Monoclinic Rb2Se5 from first principles

The starting structure is a calculated one from the Alexandria database (agm002185557).

HSE06: hybrid DFT (our DFT code), gave the structure
r2SCAN: meta-GGA DFT (our DFT code), relaxed for itself
PET-OMat-S+D3(BJ): machine-learned potential, relaxed for itself

Computing times, on virtual CPUs of a shared AMD EPYC server
Method | k-points | One run
HSE06 (our DFT code) | 4×4×6 | 45 s on 4 CPUs
HSE06 (VASP) | 3×3×4 | not given
r2SCAN (our DFT code) | 4×4×6 | 44 s on 1 CPU
revTPSS (VASP) | 4×4×6 | not given
MGGAC (VASP) | 4×4×6 | not given
HSE12 (our DFT code) | 2×2×3 | 42 s on 1 CPU
PET-OMat-S+D3(BJ) | n/a | under 1 s on 1 CPU
One run is the wall time to compute the 7-atom cell from scratch, at fixed geometry with those k-points, plus any analysis of its bands, orbitals and charges, which differs between methods. Semilocal runs correct the energies, forces and stresses of HSE06 (VASP) for a coarse k-mesh, and a single run's time leaves them out.

The crystal is monoclinic (C2/m). Its primitive cell in POSCAR format:
Rb2Se5
1.0
5.5683 -4.3122 0.1081
5.5683 4.3122 0.1081
-2.2478 0 4.6659
Se Rb
5 2
Direct
0 0 0
0.8549 0.2974 0.7391
0.1451 0.7026 0.2609
0.7026 0.1451 0.2609
0.2974 0.8549 0.7391
0.3171 0.3171 0.64
0.6829 0.6829 0.36

Property | HSE06 | r2SCAN | PET-OMat-S+D3(BJ)
Band gap (eV) | 1.73 | 1.15 | n/a
Formation energy (eV/atom) | −0.624 | −0.699 | −0.624
Volume per atom (Å³) | 32.31 | 31.67 | 29.86
Bulk modulus (GPa) | n/a | n/a | 20
Harmonic-mean electron mass (m_e) | n/a | 0.648 | n/a
Harmonic-mean hole mass (m_e) | n/a | 0.54 | n/a

In HSE06 the gap is indirect; the valence edge is mainly Se p. Local-orbital WC in the program SIESTA disagrees on the harmonic-mean electron mass, giving 0.292 m_e. PBEsol in our DFT code disagrees on the harmonic-mean electron mass, giving 0.379 m_e.

A sample of this composition has been made, with a cell that fits P212121 (Böttcher, 1979).

At 0 K, PBEsol in our DFT code finds no imaginary vibration at the zone centre.